Relaxed structures: YScInN3

In YScInN3, one N atom in 15 (next to 4 In, 1 Sc and 1 Y) was replaced by C, O or Si. All runs used one cell of 30 atoms, in which the atoms and the lattice relaxed.

YScInN3 (I4mm), relaxed in r2SCAN+D3(BJ):
{"group": "I4mm", "cell": {"a": 3.317, "c": 14.0}, "sites": [["In", "2a", 0, 0, 0.3381], ["N", "2a", 0, 0, 0.1588], ["N", "2a", 0, 0, 0.4986], ["N", "2a", 0, 0, 0.8383], ["Sc", "2a", 0, 0, 0.9985], ["Y", "2a", 0, 0, 0.6677]]}

C substituting for N (next to 4 In, 1 Sc and 1 Y) in YScInN3 (I4mm), 1 in 15, spin-polarized, relaxed in r2SCAN:
{"group": "I4", "cell": {"a": 7.435, "c": 14.222}, "sites": [["C", "2a", 0, 0, 0.3657], ["In", "2a", 0, 0, 0.8584], ["In", "8c", 0.1005, 0.7002, 0.3597], ["N", "2a", 0, 0, 0.0453], ["N", "2a", 0, 0, 0.7], ["N", "8c", 0.0927, 0.702, 0.862], ["N", "8c", 0.099, 0.7015, 0.2008], ["N", "8c", 0.1003, 0.6992, 0.5451], ["Sc", "2a", 0, 0, 0.1938], ["Sc", "8c", 0.1014, 0.6975, 0.7006], ["Y", "2a", 0, 0, 0.5381], ["Y", "8c", 0.1007, 0.6988, 0.0313]]}

C substituting for N (next to 4 In, 1 Sc and 1 Y) in YScInN3 (I4mm), 1 in 15, spin-polarized, relaxed in PBEsol:
{"group": "I4", "cell": {"a": 7.378, "c": 14.192}, "sites": [["C", "2a", 0, 0, 0.9639], ["In", "2a", 0, 0, 0.4593], ["In", "8c", 0.0996, 0.7021, 0.9591], ["N", "2a", 0, 0, 0.3004], ["N", "2a", 0, 0, 0.6449], ["N", "8c", 0.0928, 0.701, 0.4624], ["N", "8c", 0.0998, 0.7, 0.7998], ["N", "8c", 0.1004, 0.6991, 0.1468], ["Sc", "2a", 0, 0, 0.7965], ["Sc", "8c", 0.0996, 0.6985, 0.3002], ["Y", "2a", 0, 0, 0.1361], ["Y", "8c", 0.1004, 0.6992, 0.6314]]}

C substituting for N (next to 4 In, 1 Sc and 1 Y) in YScInN3 (I4mm), 1 in 15, spin-polarized, relaxed in r2SCAN+D3(BJ):
{"group": "I4", "cell": {"a": 7.411, "c": 14.147}, "sites": [["C", "2a", 0, 0, 0.3655], ["In", "2a", 0, 0, 0.8591], ["In", "8c", 0.1005, 0.7003, 0.3603], ["N", "2a", 0, 0, 0.0448], ["N", "2a", 0, 0, 0.7], ["N", "8c", 0.093, 0.702, 0.8619], ["N", "8c", 0.0991, 0.7014, 0.2008], ["N", "8c", 0.1003, 0.6992, 0.5445], ["Sc", "2a", 0, 0, 0.1942], ["Sc", "8c", 0.1013, 0.6977, 0.7009], ["Y", "2a", 0, 0, 0.5377], ["Y", "8c", 0.1007, 0.6988, 0.0313]]}

Si substituting for N (next to 4 In, 1 Sc and 1 Y) in YScInN3 (I4mm), 1 in 15, spin-polarized, relaxed in r2SCAN:
{"group": "I4", "cell": {"a": 7.467, "c": 14.878}, "sites": [["In", "2a", 0, 0, 0.8549], ["In", "8c", 0.1103, 0.6839, 0.3499], ["N", "2a", 0, 0, 0.0453], ["N", "2a", 0, 0, 0.7046], ["N", "8c", 0.0885, 0.704, 0.8638], ["N", "8c", 0.0978, 0.7021, 0.1989], ["N", "8c", 0.1018, 0.6974, 0.5552], ["Sc", "2a", 0, 0, 0.184], ["Sc", "8c", 0.107, 0.6924, 0.6974], ["Si", "2a", 0, 0, 0.373], ["Y", "2a", 0, 0, 0.5569], ["Y", "8c", 0.1042, 0.6965, 0.0301]]}

Si substituting for N (next to 4 In, 1 Sc and 1 Y) in YScInN3 (I4mm), 1 in 15, spin-polarized, relaxed in PBEsol:
{"group": "I4", "cell": {"a": 7.429, "c": 14.733}, "sites": [["In", "2a", 0, 0, 0.8566], ["In", "8c", 0.1099, 0.6839, 0.3508], ["N", "2a", 0, 0, 0.0442], ["N", "2a", 0, 0, 0.7047], ["N", "8c", 0.0901, 0.7035, 0.8637], ["N", "8c", 0.0975, 0.7022, 0.198], ["N", "8c", 0.1019, 0.6975, 0.5548], ["Sc", "2a", 0, 0, 0.1841], ["Sc", "8c", 0.1072, 0.6922, 0.6979], ["Si", "2a", 0, 0, 0.3726], ["Y", "2a", 0, 0, 0.5568], ["Y", "8c", 0.1045, 0.6963, 0.0302]]}

Si substituting for N (next to 4 In, 1 Sc and 1 Y) in YScInN3 (I4mm), 1 in 15, spin-polarized, relaxed in r2SCAN+D3(BJ):
{"group": "I4", "cell": {"a": 7.449, "c": 14.736}, "sites": [["In", "2a", 0, 0, 0.8566], ["In", "8c", 0.1101, 0.6841, 0.3513], ["N", "2a", 0, 0, 0.0436], ["N", "2a", 0, 0, 0.7049], ["N", "8c", 0.0892, 0.7037, 0.8634], ["N", "8c", 0.0979, 0.7022, 0.1988], ["N", "8c", 0.1019, 0.6975, 0.5541], ["Sc", "2a", 0, 0, 0.1838], ["Sc", "8c", 0.1069, 0.6926, 0.6981], ["Si", "2a", 0, 0, 0.3719], ["Y", "2a", 0, 0, 0.5562], ["Y", "8c", 0.1042, 0.6963, 0.0301]]}
